Relaxed structures: Ca2MgAg3Al4

One point defect at a time was put into Ca2MgAg3Al4: Al-on-Ca antisite; Ag vacancy (5-fold site); Al-on-Ag antisite (5-fold site). The perfect cell has 30 atoms. Its lattice was held, and the atoms relaxed.

Ca2MgAg3Al4 (P-4m2), relaxed in PBEsol (VASP):
{"group": "P-4m2", "cell": {"a": 4.164, "c": 11.937}, "sites": [["Ag", "1b", 0.5, 0.5, 0], ["Ag", "2g", 0, 0.5, 0.3646], ["Al", "1c", 0.5, 0.5, 0.5], ["Al", "1d", 0, 0, 0.5], ["Al", "2g", 0, 0.5, 0.1511], ["Ca", "2g", 0, 0.5, 0.7393], ["Mg", "1a", 0, 0, 0]]}

A neutral Al-on-Ca antisite in Ca2MgAg3Al4 (P-4m2), 30-atom cell, relaxed in PBEsol (VASP):
30
Lattice="4.1639 4.1639 0 4.1645 -8.3284 0 0 0 -11.9365" pbc="T T T"
Ag 2.405 -2.272 -11.773
Mg 7.373 -3.561 -10.683
Al 1.914 0.046 -10.56
Al 2.585 -4.686 -10.157
Al 5.376 -5.607 -9.909
Ca 4.362 1.949 -9.038
Ca 4.191 -2.117 -8.942
Al 3.775 -6.274 -7.975
Ag 1.937 0.279 -7.876
Ag 6.27 -4.285 -7.778
Ag 6.26 -0.051 -7.597
Al 2.05 -1.941 -6.274
Al 4.105 0.143 -6.111
Al 4.165 -8.318 -6.048
Al 4.192 -4.194 -5.966
Al 6.171 -2.159 -5.905
Al 2.189 2.146 -5.911
Ag 3.99 -2.004 -4.503
Ag 4.19 -6.318 -4.318
Ag 4.468 2.295 -4.236
Ca 2.116 -4.226 -3.185
Ca 6.192 -4.187 -3.18
Ca 2.389 0.316 -3.23
Al 4.021 -2.004 -1.942
Al 4.253 -6.742 -1.62
Al 4.581 2.875 -1.421
Ag 6.16 -1.841 -0.475
Mg 4.46 -4.18 -0.266
Ag 2.339 2.148 -0.27
Mg 4.338 0.163 -0.11

A neutral Ag vacancy (5-fold site) in Ca2MgAg3Al4 (P-4m2), 30-atom cell, relaxed in PBEsol (VASP):
29
Lattice="4.1639 4.1639 0 4.1645 -8.3284 0 0 0 -11.9365" pbc="T T T"
Al 2.094 -4.178 -10.141
Al 6.246 -4.164 -10.12
Al 2.07 0.014 -10.141
Ca 4.164 -6.246 -8.82
Ca 4.145 -2.065 -8.81
Ca 4.183 2.065 -8.81
Ag 2.087 -4.171 -7.573
Ag 6.246 -4.164 -7.553
Ag 2.077 0.006 -7.573
Al 4.167 -8.232 -5.911
Al 6.148 -6.247 -5.909
Al 4.162 -4.261 -5.911
Al 2.082 -2.082 -5.935
Al 6.344 -2.082 -5.909
Al 4.164 0 -5.936
Ag 4.213 -2.131 -4.385
Ag 4.115 2.13 -4.385
Ca 6.246 -4.164 -3.137
Ca 2.083 0 -3.143
Ca 6.245 0 -3.143
Al 4.164 -6.246 -1.888
Al 4.17 -2.088 -1.83
Al 4.158 2.088 -1.83
Mg 4.156 -8.308 -0.027
Mg 4.173 -4.184 -0.027
Ag 2.082 -2.082 -0.008
Ag 6.243 -2.086 -0.009
Mg 4.164 0 -0.013
Ag 2.085 2.086 -0.009

A neutral Al-on-Ag antisite (5-fold site) in Ca2MgAg3Al4 (P-4m2), 30-atom cell, relaxed in PBEsol (VASP):
30
Lattice="4.1639 4.1639 0 4.1645 -8.3284 0 0 0 -11.9365" pbc="T T T"
Mg 4.162 -4.146 -11.934
Mg 4.166 4.146 -11.934
Al 6.246 -4.164 -10.133
Al 2.086 -0.004 -10.134
Al 6.242 0.004 -10.134
Ca 4.164 -6.246 -8.815
Ca 4.17 -2.085 -8.822
Ca 4.158 2.085 -8.822
Ag 6.246 -4.164 -7.58
Ag 2.087 -0.007 -7.582
Ag 6.241 0.007 -7.582
Al 4.163 -4.164 -5.974
Al 2.082 -2.082 -5.96
Al 6.248 -2.08 -5.976
Al 0.002 -0.001 -5.974
Al 4.164 0 -5.96
Al 2.081 2.08 -5.976
Ag 4.172 -2.088 -4.359
Ag 4.156 2.088 -4.359
Al 4.164 -6.246 -4.337
Ca 2.081 -4.156 -3.125
Ca 6.246 -4.164 -3.123
Ca 2.084 -0.008 -3.125
Al 4.164 -6.246 -1.754
Al 4.167 -2.077 -1.818
Al 4.161 2.076 -1.818
Ag 2.082 -2.082 -0.003
Ag 6.243 -2.081 0
Mg 4.164 0 -0.002
Ag 2.085 2.081 0
